Relaxed structures: TaVMoO8

The Mo and Ta atoms of TaVMoO8 were arranged in different patterns on the sites that they share. All patterns used one cell of 22 atoms with 4 of these sites, and the atoms and the lattice relaxed.

TaVMoO8 (P1), relaxed in r2SCAN:
22
Lattice="3.9569 -3.7349 -0.0014 -3.957 -3.735 0.0014 -0.0665 1.8676 -9.9315" pbc="T T T"
O -0.119 -5.602 -8.64
O -0.119 -1.867 -8.64
O -2.109 -1.868 -6.783
O 1.848 -1.868 -6.784
Ta -0.288 -5.602 -6.678
Ta -0.288 -1.867 -6.678
O -0.079 -3.735 -6.188
O -0.079 0 -6.188
O -0.023 -5.602 -4.595
O -0.023 -1.868 -4.595
O -2.05 -3.735 -4.205
O 1.907 -3.735 -4.206
V 0.319 -3.735 -4.147
V 0.319 0 -4.147
O -0.017 -3.734 -2.468
O -0.017 0.001 -2.468
O -0.051 -5.601 -0.623
O -2.033 -3.734 -0.569
O 1.924 -3.734 -0.57
O -0.051 -1.866 -0.623
Mo -0.325 -3.737 -0.525
Mo 3.631 -3.737 -0.526

TaVMoO8 (P1), relaxed in PBEsol:
22
Lattice="3.9194 -3.7367 0 -3.9194 -3.7367 0.0002 -0.0692 1.8687 -9.949" pbc="T T T"
O -0.127 -5.604 -8.654
O -0.127 -1.868 -8.655
O -2.095 -1.868 -6.814
O 1.824 -1.869 -6.814
Ta -0.25 -5.605 -6.685
Ta -0.25 -1.868 -6.685
O -0.087 -3.737 -6.188
O -0.087 0 -6.188
O -0.026 -5.605 -4.604
O -0.026 -1.868 -4.604
O -2.024 -3.737 -4.215
V 0.298 -3.737 -4.151
O 1.895 -3.737 -4.215
V 0.298 0 -4.151
O -0.023 -3.737 -2.47
O -0.023 0 -2.47
O -0.057 -5.605 -0.623
O -2.028 -3.736 -0.572
O 1.892 -3.736 -0.573
O -0.057 -1.868 -0.623
Mo -0.306 -3.737 -0.523
Mo 3.613 -3.737 -0.523

TaVMoO8 (P1), P1 order with 100% unlike pairs, relaxed in PBEsol:
22
Lattice="3.9297 -3.7439 0.0097 -3.929 -3.7432 -0.0081 -0.0922 1.874 -9.9762" pbc="T T T"
O -0.093 -1.848 -8.569
O -0.177 -5.627 -8.53
Mo -0.353 -5.604 -6.759
O -2.19 -1.897 -6.75
Ta -0.394 -1.877 -6.673
O 1.836 -1.851 -6.688
O -0.097 -3.785 -6.308
O -0.146 0.042 -6.291
O -0.066 -5.621 -4.662
O -0.057 -1.859 -4.654
O -2.046 -3.726 -4.363
O 1.852 -3.751 -4.245
V 0.284 0.029 -4.236
V 0.25 -3.762 -4.146
O 0.03 0.028 -2.554
O -0.075 -3.768 -2.506
O 0.021 -5.573 -0.566
O 1.892 -3.756 -0.582
Ta 3.689 -3.752 -0.608
O 0.037 -1.92 -0.611
O -1.955 -3.739 -0.485
Mo -0.208 -3.747 -0.442

TaVMoO8 (P1), P1 order with 100% unlike pairs, relaxed in r2SCAN+rVV10:
22
Lattice="3.9049 -3.7086 0.0187 -3.8981 -3.7014 -0.0018 -0.0964 1.8751 -9.9912" pbc="T T T"
O -0.035 -1.822 -8.577
O -0.214 -5.558 -8.545
Mo -0.347 -5.526 -6.778
O -2.17 -1.955 -6.803
Ta -0.384 -1.857 -6.697
O 1.825 -1.736 -6.667
O 0.011 -3.736 -6.314
O -0.218 0.056 -6.291
O -0.074 -1.829 -4.66
O -0.052 -5.542 -4.646
O -2.022 -3.68 -4.422
O 1.854 -3.681 -4.159
V 0.288 0.049 -4.236
V 0.252 -3.702 -4.116
O -0.137 -3.703 -2.491
O 0.107 0.038 -2.545
O 1.876 -4.041 -0.644
Ta 3.642 -3.767 -0.617
O 0.325 -1.906 -0.588
O -0.315 -5.517 -0.546
Mo -0.228 -3.684 -0.431
O -1.94 -3.387 -0.422

TaVMoO8 (P1), P1 order with 80% unlike pairs, relaxed in r2SCAN:
22
Lattice="3.9401 -3.7113 0.001 -3.9409 -3.7121 -0.0017 -0.0729 1.8549 -10.0252" pbc="T T T"
O -0.055 -5.556 -8.6
O -0.211 -1.854 -8.576
Ta -0.391 -5.574 -6.758
O 1.756 -1.852 -6.784
Mo -0.346 -1.847 -6.841
O -2.072 -1.875 -6.692
O -0.078 -3.676 -6.304
O -0.106 -0.043 -6.314
O -0.044 -5.56 -4.68
O -0.049 -1.867 -4.645
O -2.057 -3.719 -4.3
V 0.295 -3.674 -4.281
O 1.884 -3.697 -4.307
V 0.293 -0.005 -4.184
O -0.03 -3.706 -2.552
O -0.005 -0.005 -2.519
Mo -0.229 -3.69 -0.713
O -1.938 -3.45 -0.603
O -0.243 -5.513 -0.538
O 1.884 -3.976 -0.509
Ta 3.664 -3.758 -0.493
O 0.279 -1.922 -0.516

TaVMoO8 (P1), P1 order with 80% unlike pairs, relaxed in PBEsol:
22
Lattice="3.9258 -3.7375 0.0019 -3.9284 -3.7402 0.0011 -0.07 1.8734 -9.9859" pbc="T T T"
O -0.053 -5.589 -8.557
O -0.207 -1.873 -8.542
Mo -0.336 -1.862 -6.796
Ta -0.382 -5.614 -6.708
O -2.073 -1.886 -6.661
O 1.742 -1.868 -6.748
O -0.092 -3.703 -6.279
O -0.113 -0.041 -6.294
O -0.04 -5.601 -4.651
O -0.048 -1.877 -4.64
O -2.045 -3.748 -4.294
V 0.282 -3.697 -4.263
O 1.879 -3.72 -4.296
V 0.285 -0.005 -4.183
O -0.031 -3.722 -2.543
O -0.008 -0.009 -2.517
Mo -0.207 -3.736 -0.688
O -1.948 -3.692 -0.59
O -0.023 -5.554 -0.548
O 1.866 -3.789 -0.503
Ta 3.675 -3.749 -0.488
O 0.077 -1.927 -0.522

TaVMoO8 (P1), P1 order with 80% unlike pairs, relaxed in r2SCAN+rVV10:
22
Lattice="3.9061 -3.699 -0.0001 -3.9053 -3.6981 -0.0029 -0.0728 1.8452 -10.0132" pbc="T T T"
O -0.028 -5.531 -8.596
O -0.229 -1.851 -8.576
Ta -0.37 -5.554 -6.758
Mo -0.335 -1.842 -6.839
O 1.737 -1.846 -6.793
O -2.063 -1.869 -6.668
O -0.071 -3.663 -6.298
O -0.099 -0.043 -6.308
O -0.049 -5.542 -4.673
O -0.045 -1.86 -4.638
O -2.025 -3.702 -4.295
V 0.294 -3.664 -4.274
O 1.886 -3.69 -4.313
V 0.287 -0.007 -4.176
O -0.014 -3.693 -2.547
O -0.012 -0.01 -2.511
Mo -0.23 -3.674 -0.71
O -1.934 -3.373 -0.616
O -0.323 -5.495 -0.544
O 1.856 -4.028 -0.489
Ta 3.634 -3.755 -0.493
O 0.328 -1.917 -0.511
